Computed properties of GaB3N2P2 (P21/m)

The starting structure is that of BN (P6_3/mmc), with 1/2 of the N replaced by P and 1/4 of the B replaced by Ga in one ordered arrangement.

How was it computed?
Quantum ESPRESSO relaxed the cell in PBE+D3(BJ), with PseudoDojo 0.4.1 norm-conserving PBE pseudopotentials, cutoffs of 80 Ry for the orbitals and 320 Ry for the density, and Gaussian smearing of 0.02 eV. That geometry also served for r2SCAN+rVV10 (VASP).

Computing times, on virtual CPUs of a shared server
Method | k-points | One run
PBE+D3(BJ) (Quantum ESPRESSO) | 5×8×2 | 2.6 min on 8 CPUs
r2SCAN+rVV10 (VASP) | 5×8×2 | not given
One run is the wall time to compute the 16-atom cell from scratch, at fixed geometry with those k-points, plus any analysis of its bands, orbitals and charges, which differs between methods.

A machine-learned potential finds that this structure, once disturbed, distorts and gains at least 45 meV per atom. The formation energy's elemental references include orthorhombic P.

What does the calculation predict?
Method | Band gap (eV) | Formation energy (eV/atom) | Volume per atom (Å³)
PBE+D3(BJ) | 0.00 | −0.059 | 13.18
r2SCAN+rVV10 | 0.13 | n/a | n/a

It has no band gap in PBE+D3(BJ). The tight-binding model GFN1-xTB has no result, as it relaxes the crystal to another structure. The machine-learned potential PET-MAD-S 1.6+D3(BJ) has no result, as it relaxes the crystal to another structure.

Where are the atoms?
data_GaB3N2P2
_symmetry_space_group_name_H-M 'P21/m'
_symmetry_Int_Tables_number 11
_cell_length_a 5.309
_cell_length_b 3.026
_cell_length_c 13.131
_cell_angle_alpha 90
_cell_angle_beta 90.83
_cell_angle_gamma 90
loop_
_atom_site_label
_atom_site_fract_x
_atom_site_fract_y
_atom_site_fract_z
B1 0.2451 0.25 0.6296
B2 0.2679 0.25 0.1198
B3 0.2551 0.25 0.3692
N1 0.5418 0.25 0.1204
N2 0.1278 0.75 0.1179
P1 0.0769 0.75 0.6357
P2 0.5768 0.25 0.6273
Ga1 0.2443 0.25 0.8831